Cs2LiGaCl6 (P4/mmm)

The starting structure is that of CsPbBr3 (Pm-3m), with Pb replaced by equal parts of Li and Ga and Br replaced by Cl in one ordered arrangement.

How was it computed?
We optimised the atoms and lattice with plane-wave PBEsol in GPAW, keeping the symmetry. We then ran the hybrid HSE06 (VASP) on the result.

Computing times, on virtual CPUs of a shared server
Method | k-points | One run
PBEsol (GPAW) | 6×6×3 | 4.1 min on 2 CPUs
HSE06 (VASP) | 3×3×2 | not given
One run is the wall time to compute the 10-atom cell from scratch, at fixed geometry with those k-points, plus any analysis of its bands, orbitals and charges, which differs between methods.

A machine-learned potential finds that this structure, once disturbed, distorts and gains at least 102 meV per atom. The HSE06 k-mesh misses a band edge, which was reached by a step of 0.15 eV along the PBEsol bands.

Where are the atoms?
The crystal is tetragonal (P4/mmm). Its primitive cell in JSON:
{"lattice_angstrom": [[4.9977, 0.0, 0.0], [0.0, 4.9977, 0.0], [0.0, 0.0, 10.3872]], "species": ["Li", "Cl", "Cl", "Cl", "Cl", "Cl", "Cl", "Ga", "Cs", "Cs"], "fractional": [[0.5, 0.5, 0.5], [0.5, 0.0, 0.0], [0.0, 0.5, 0.0], [0.5, 0.5, 0.7844], [0.5, 0.0, 0.5], [0.0, 0.5, 0.5], [0.5, 0.5, 0.2156], [0.5, 0.5, 0.0], [0.0, 0.0, 0.7237], [0.0, 0.0, 0.2763]]}

What does the calculation predict?
Method | Band gap (eV) | Formation energy (eV/atom) | Volume per atom (Å³)
PBEsol | 0.62 | −1.646 | 25.94
HSE06 | 1.89 | n/a | n/a

In PBEsol the gap is indirect; the valence edge is mainly Cl p; the conduction edge is mainly Ga s and Cl p. In VASP, PBEsol gives a band gap of 0.84 eV. The machine-learned potential PET-OMat-S disagrees on the volume per atom, giving 28.58 Å³.

What is known of its stability?
At 0 K, the machine-learned potential PET-OMat-S finds it unstable, with imaginary vibration at the zone centre (down to 159i cm⁻¹).